Relaxed structures: LaAu

Films of LaAu with (001) faces were cut to different thicknesses. Each has the bulk's composition, and bare surfaces. The in-plane lattice was held at the bulk's, and all atoms relaxed.

The (001) surface of LaAu (Pnma), 5.9 Å film, relaxed in r2SCAN:
8
Lattice="7.6295 0 0 0 4.8707 0 0 0 17.6912" pbc="T T F"
La 2.082 3.653 6.45
Au 0.461 1.218 6.757
La 5.369 1.218 8.196
Au 7.347 3.653 8.593
Au 3.532 3.653 9.098
La 1.554 1.218 9.495
Au 4.276 1.218 10.934
La 5.897 3.653 11.241

The (001) surface of LaAu (Pnma), 5.9 Å film, relaxed in PBEsol:
8
Lattice="7.4823 0 0 0 4.795 0 0 0 17.6912" pbc="T T F"
La 2.107 3.596 6.509
Au 0.466 1.199 6.802
La 5.219 1.199 8.158
Au 7.172 3.596 8.498
Au 3.43 3.596 9.193
La 1.478 1.199 9.533
Au 4.208 1.199 10.889
La 5.848 3.596 11.183

The (001) surface of LaAu (Pnma), 8.9 Å film, relaxed in r2SCAN:
12
Lattice="7.6295 0 0 0 4.8707 0 0 0 20.6431" pbc="T T F"
La 2.047 3.653 6.535
Au 0.305 1.218 6.766
La 5.105 1.218 8.135
Au 7.111 3.653 8.269
Au 3.433 3.653 9.318
La 1.48 1.218 9.489
La 6.149 3.653 11.154
Au 4.196 1.218 11.325
Au 0.518 1.218 12.374
La 2.525 3.653 12.508
Au 7.324 3.653 13.877
La 5.582 1.218 14.108

The (001) surface of LaAu (Pnma), 8.9 Å film, relaxed in PBEsol:
12
Lattice="7.4823 0 0 0 4.795 0 0 0 20.6431" pbc="T T F"
La 2.071 3.596 6.584
Au 0.329 1.199 6.787
La 5.006 1.199 8.147
Au 6.987 3.596 8.244
Au 3.368 3.596 9.367
La 1.419 1.199 9.518
La 6.063 3.596 11.125
Au 4.114 1.199 11.276
Au 0.495 1.199 12.399
La 2.477 3.596 12.496
Au 7.154 3.596 13.856
La 5.411 1.199 14.059

The (001) surface of LaAu (Pnma), 11.8 Å film, relaxed in r2SCAN:
16
Lattice="7.6295 0 0 0 4.8707 0 0 0 23.595" pbc="T T F"
La 2.133 3.653 6.511
Au 0.402 1.218 6.736
La 5.24 1.218 8.162
Au 7.24 3.653 8.316
Au 3.524 3.653 9.262
La 1.505 1.218 9.49
Au 4.232 1.218 11.157
La 6.241 3.653 11.204
Au 0.418 1.218 12.438
La 2.427 3.653 12.391
La 5.32 1.218 14.105
Au 7.339 3.653 14.333
Au 3.425 3.653 15.279
La 1.426 1.218 15.433
Au 4.217 1.218 16.859
La 5.948 3.653 17.084

The (001) surface of LaAu (Pnma), 11.8 Å film, relaxed in PBEsol:
16
Lattice="7.4823 0 0 0 4.795 0 0 0 23.595" pbc="T T F"
La 2.147 3.596 6.57
Au 0.414 1.199 6.774
La 5.124 1.199 8.166
Au 7.101 3.596 8.297
Au 3.453 3.596 9.324
La 1.433 1.199 9.535
Au 4.133 1.199 11.128
La 6.125 3.596 11.173
La 2.383 3.596 12.422
Au 0.392 1.199 12.467
La 5.174 1.199 14.06
Au 7.194 3.596 14.271
Au 3.36 3.596 15.298
La 1.383 1.199 15.429
Au 4.155 1.199 16.821
La 5.889 3.596 17.025
